Relaxed structures: TiCoSi

One point defect at a time was put into TiCoSi: Si vacancy (next to 3 Co and 6 Ti); Co vacancy; O interstitial. The perfect cell has 27 atoms. Its lattice was held, and the atoms relaxed.

TiCoSi (P31m), relaxed in PBE (VASP):
{"group": "P31m", "cell": {"a": 6.024, "c": 3.714}, "sites": [["Co", "3c", 0, 0.7572, 0.0003], ["Si", "1a", 0, 0, 0.5003], ["Si", "2b", "1/3", "2/3", 0.9998], ["Ti", "3c", 0, 0.4346, 0.4998]]}

A neutral Si vacancy (next to 3 Co and 6 Ti) in TiCoSi (P31m), 27-atom cell, relaxed in PBE (VASP):
{"group": "R3", "cell": {"a": 10.434, "c": 11.141}, "sites": [["Co", "9b", 0.159, 0.4152, 0.002], ["Co", "9b", 0.1615, 0.41, 0.6664], ["Co", "9b", 0.1655, 0.4119, 0.3322], ["Si", "3a", 0, 0, 0.3412], ["Si", "3a", 0, 0, 0.9929], ["Si", "9b", 0.0004, 0.3299, 0.8336], ["Si", "9b", 0.0116, 0.6774, 0.9994], ["Ti", "9b", 0.0338, 0.8536, 0.8156], ["Ti", "9b", 0.036, 0.8548, 0.5164], ["Ti", "9b", 0.0433, 0.8587, 0.1674]]}

A neutral Co vacancy in TiCoSi (P31m), 27-atom cell, relaxed in PBE (VASP):
26
Lattice="-3.012 -5.217 3.7137 6.024 0 3.7137 -3.012 5.217 3.7137" pbc="T T T"
Si -0.035 0 1.849
Ti -1.314 -2.278 1.875
Ti 2.622 0 1.861
Ti -1.314 2.278 1.875
Co 4.554 0 3.625
Co -2.266 -3.943 3.713
Co 0.726 -1.257 3.709
Co 0.726 1.257 3.709
Co -2.266 3.943 3.713
Co -1.451 0 3.795
Ti -1.299 -2.296 5.494
Ti 2.628 0 5.55
Ti -1.299 2.296 5.494
Ti 1.697 -2.922 5.633
Ti -3.437 0 5.603
Si -0.013 0 5.635
Ti 1.697 2.922 5.633
Si -0.027 -3.451 7.438
Si -2.948 -1.719 7.413
Si 3.002 -1.711 7.436
Co 0.744 -1.272 7.427
Co 0.744 1.272 7.427
Si -2.948 1.719 7.413
Si 3.002 1.711 7.436
Si -0.027 3.451 7.438
Si -0.036 0 9.215

A neutral O interstitial in TiCoSi (P31m), 27-atom cell, relaxed in PBE (VASP):
28
Lattice="-3.012 -5.217 3.7137 6.024 0 3.7137 -3.012 5.217 3.7137" pbc="T T T"
Ti 2.557 -0.022 1.782
Ti -1.32 -2.282 1.893
Si -0.016 -0.022 1.855
Ti -1.32 2.237 1.892
Co -2.281 -3.98 3.696
Co 0.653 -1.368 3.704
Co -1.502 -0.022 3.7
O 2.693 -0.026 3.724
Co 4.611 -0.022 3.702
Co 0.653 1.323 3.704
Co -2.281 3.936 3.695
Ti -1.318 -2.303 5.518
Ti -3.404 -0.022 5.51
Ti -1.318 2.258 5.518
Ti 1.679 2.948 5.549
Ti 1.678 -2.992 5.55
Si -0.039 -0.022 5.558
Ti 2.555 -0.022 5.67
Si -0.009 -3.348 7.426
Si 2.981 -1.798 7.43
Si -3.012 -1.72 7.384
Co 0.745 -1.25 7.425
Co -1.454 -0.022 7.42
Co 0.745 1.206 7.424
Si -3.012 1.675 7.384
Si 2.981 1.754 7.43
Si -0.01 3.302 7.426
Si 0.011 -0.021 9.27
